Relaxed structures: EuFe2Si2

Films of EuFe2Si2 with (101) faces were cut to different thicknesses. Each has the bulk's composition, and bare surfaces. The in-plane lattice was held at the bulk's, and all atoms relaxed.

The (101) surface of EuFe2Si2 (I4/mmm), 3.6 Å film, spin-polarized, relaxed in PBEsol:
5
Lattice="3.9247 0 0 -1.9624 5.2648 0 0 0 15.6501" pbc="T T F"
Si 1.962 0.552 6.322
Fe 0 1.319 7.1
Eu 1.962 3.801 7.825
Fe 1.962 1.019 8.55
Si 0 1.786 9.328

The (101) surface of EuFe2Si2 (I4/mmm), 7.3 Å film, spin-polarized, relaxed in PBEsol:
10
Lattice="3.9247 0 0 -1.9624 5.2648 0 0 0 19.2921" pbc="T T F"
Si 1.962 0.564 6.426
Fe 0 1.11 7.283
Eu 1.962 3.597 7.564
Fe 1.962 0.797 8.744
Si 0 1.94 9.344
Si 0 4.199 9.948
Fe 0 0.078 10.548
Eu 1.962 2.543 11.729
Fe 0 5.029 12.009
Si 0 0.311 12.866

The (101) surface of EuFe2Si2 (I4/mmm), 10.9 Å film, spin-polarized, relaxed in PBEsol:
15
Lattice="3.9247 0 0 -1.9624 5.2648 0 0 0 22.9342" pbc="T T F"
Si 1.962 0.579 6.412
Fe 0 1.124 7.252
Eu 1.962 3.612 7.627
Fe 1.962 0.776 8.713
Si 0 1.917 9.32
Si 0 4.279 10.15
Fe 0 0.055 10.534
Eu 1.962 2.338 11.467
Fe 0 4.621 12.4
Si 0 0.397 12.784
Si 0 2.759 13.615
Fe 1.962 3.9 14.221
Eu 1.962 1.064 15.308
Fe 0 3.552 15.682
Si 1.962 4.097 16.522
